Relaxed structures: In5AlN6

Biaxial strain was applied to In5AlN6 in the (001) plane. Positive strain is tensile. Indices refer to the conventional cell of the ordered crystal (P-4m2). The atoms and the rest of the lattice relaxed, so that the only stress is the imposed one.

In5AlN6 (P-4m2), relaxed in PBEsol (GPAW):
{"group": "P-4m2", "cell": {"a": 3.445, "c": 14.66}, "sites": [["Al", "1c", 0.5, 0.5, 0.5], ["In", "1a", 0, 0, 0], ["In", "2e", 0, 0, 0.3493], ["In", "2f", 0.5, 0.5, 0.1747], ["N", "2g", 0, 0.5, 0.2619], ["N", "2g", 0, 0.5, 0.5625], ["N", "2g", 0, 0.5, 0.9127]]}

In5AlN6 (P-4m2), relaxed in LDA (SIESTA):
{"group": "P-4m2", "cell": {"a": 3.443, "c": 14.574}, "sites": [["Al", "1c", 0.5, 0.5, 0.5], ["In", "1a", 0, 0, 0], ["In", "2e", 0, 0, 0.3511], ["In", "2f", 0.5, 0.5, 0.1756], ["N", "2g", 0, 0.5, 0.2633], ["N", "2g", 0, 0.5, 0.5607], ["N", "2g", 0, 0.5, 0.9122]]}

In5AlN6 (P-4m2), +0.75% biaxial strain in the (001) plane, relaxed in r2SCAN (VASP):
{"group": "P-4m2", "cell": {"a": 3.479, "c": 14.591}, "sites": [["Al", "1c", 0.5, 0.5, 0.5], ["In", "1a", 0, 0, 0], ["In", "2e", 0, 0, 0.3505], ["In", "2f", 0.5, 0.5, 0.1752], ["N", "2g", 0, 0.5, 0.2628], ["N", "2g", 0, 0.5, 0.5611], ["N", "2g", 0, 0.5, 0.9124]]}

In5AlN6 (P-4m2), +0.75% biaxial strain in the (001) plane, relaxed in PBEsol (GPAW):
{"group": "P-4m2", "cell": {"a": 3.471, "c": 14.511}, "sites": [["Al", "1c", 0.5, 0.5, 0.5], ["In", "1a", 0, 0, 0], ["In", "2e", 0, 0, 0.3497], ["In", "2f", 0.5, 0.5, 0.1748], ["N", "2g", 0, 0.5, 0.2622], ["N", "2g", 0, 0.5, 0.5621], ["N", "2g", 0, 0.5, 0.9126]]}

In5AlN6 (P-4m2), +0.75% biaxial strain in the (001) plane, relaxed in LDA (SIESTA):
{"group": "P-4m2", "cell": {"a": 3.469, "c": 14.424}, "sites": [["Al", "1c", 0.5, 0.5, 0.5], ["In", "1a", 0, 0, 0], ["In", "2e", 0, 0, 0.3516], ["In", "2f", 0.5, 0.5, 0.1758], ["N", "2g", 0, 0.5, 0.2636], ["N", "2g", 0, 0.5, 0.5602], ["N", "2g", 0, 0.5, 0.9121]]}

In5AlN6 (P-4m2), +1.5% biaxial strain in the (001) plane, relaxed in r2SCAN (VASP):
{"group": "P-4m2", "cell": {"a": 3.505, "c": 14.441}, "sites": [["Al", "1c", 0.5, 0.5, 0.5], ["In", "1a", 0, 0, 0], ["In", "2e", 0, 0, 0.3509], ["In", "2f", 0.5, 0.5, 0.1754], ["N", "2g", 0, 0.5, 0.2631], ["N", "2g", 0, 0.5, 0.5607], ["N", "2g", 0, 0.5, 0.9123]]}

In5AlN6 (P-4m2), +1.5% biaxial strain in the (001) plane, relaxed in PBEsol (GPAW):
{"group": "P-4m2", "cell": {"a": 3.497, "c": 14.359}, "sites": [["Al", "1c", 0.5, 0.5, 0.5], ["In", "1a", 0, 0, 0], ["In", "2e", 0, 0, 0.3501], ["In", "2f", 0.5, 0.5, 0.175], ["N", "2g", 0, 0.5, 0.2625], ["N", "2g", 0, 0.5, 0.5617], ["N", "2g", 0, 0.5, 0.9125]]}

In5AlN6 (P-4m2), +1.5% biaxial strain in the (001) plane, relaxed in LDA (SIESTA):
{"group": "P-4m2", "cell": {"a": 3.495, "c": 14.271}, "sites": [["Al", "1c", 0.5, 0.5, 0.5], ["In", "1a", 0, 0, 0], ["In", "2e", 0, 0, 0.352], ["In", "2f", 0.5, 0.5, 0.176], ["N", "2g", 0, 0.5, 0.264], ["N", "2g", 0, 0.5, 0.5597], ["N", "2g", 0, 0.5, 0.912]]}

In5AlN6 (P-4m2), +2.25% biaxial strain in the (001) plane, relaxed in r2SCAN (VASP):
{"group": "P-4m2", "cell": {"a": 3.531, "c": 14.287}, "sites": [["Al", "1c", 0.5, 0.5, 0.5], ["In", "1a", 0, 0, 0], ["In", "2e", 0, 0, 0.3513], ["In", "2f", 0.5, 0.5, 0.1756], ["N", "2g", 0, 0.5, 0.2634], ["N", "2g", 0, 0.5, 0.5602], ["N", "2g", 0, 0.5, 0.9122]]}

In5AlN6 (P-4m2), +2.25% biaxial strain in the (001) plane, relaxed in PBEsol (GPAW):
{"group": "P-4m2", "cell": {"a": 3.522, "c": 14.202}, "sites": [["Al", "1c", 0.5, 0.5, 0.5], ["In", "1a", 0, 0, 0], ["In", "2e", 0, 0, 0.3506], ["In", "2f", 0.5, 0.5, 0.1752], ["N", "2g", 0, 0.5, 0.2628], ["N", "2g", 0, 0.5, 0.5612], ["N", "2g", 0, 0.5, 0.9124]]}

In5AlN6 (P-4m2), +2.25% biaxial strain in the (001) plane, relaxed in LDA (SIESTA):
{"group": "P-4m2", "cell": {"a": 3.521, "c": 14.111}, "sites": [["Al", "1c", 0.5, 0.5, 0.5], ["In", "1a", 0, 0, 0], ["In", "2e", 0, 0, 0.3525], ["In", "2f", 0.5, 0.5, 0.1763], ["N", "2g", 0, 0.5, 0.2643], ["N", "2g", 0, 0.5, 0.5592], ["N", "2g", 0, 0.5, 0.9119]]}

In5AlN6 (P-4m2), +2.25% biaxial strain in the (001) plane, other dimensions held, relaxed in r2SCAN (VASP):
{"group": "P-4m2", "cell": {"a": 3.531, "c": 14.737}, "sites": [["Al", "1c", 0.5, 0.5, 0.5], ["In", "1a", 0, 0, 0], ["In", "2e", 0, 0, 0.3502], ["In", "2f", 0.5, 0.5, 0.1751], ["N", "2g", 0, 0.5, 0.2626], ["N", "2g", 0, 0.5, 0.5614], ["N", "2g", 0, 0.5, 0.9125]]}

In5AlN6 (P-4m2), +2.25% biaxial strain in the (001) plane, other dimensions held, relaxed in PBEsol (GPAW):
{"group": "P-4m2", "cell": {"a": 3.522, "c": 14.66}, "sites": [["Al", "1c", 0.5, 0.5, 0.5], ["In", "1a", 0, 0, 0], ["In", "2e", 0, 0, 0.3495], ["In", "2f", 0.5, 0.5, 0.1747], ["N", "2g", 0, 0.5, 0.262], ["N", "2g", 0, 0.5, 0.5624], ["N", "2g", 0, 0.5, 0.9127]]}

In5AlN6 (P-4m2), +2.25% biaxial strain in the (001) plane, other dimensions held, relaxed in LDA (SIESTA):
{"group": "P-4m2", "cell": {"a": 3.521, "c": 14.574}, "sites": [["Al", "1c", 0.5, 0.5, 0.5], ["In", "1a", 0, 0, 0], ["In", "2e", 0, 0, 0.3512], ["In", "2f", 0.5, 0.5, 0.1756], ["N", "2g", 0, 0.5, 0.2634], ["N", "2g", 0, 0.5, 0.5606], ["N", "2g", 0, 0.5, 0.9122]]}
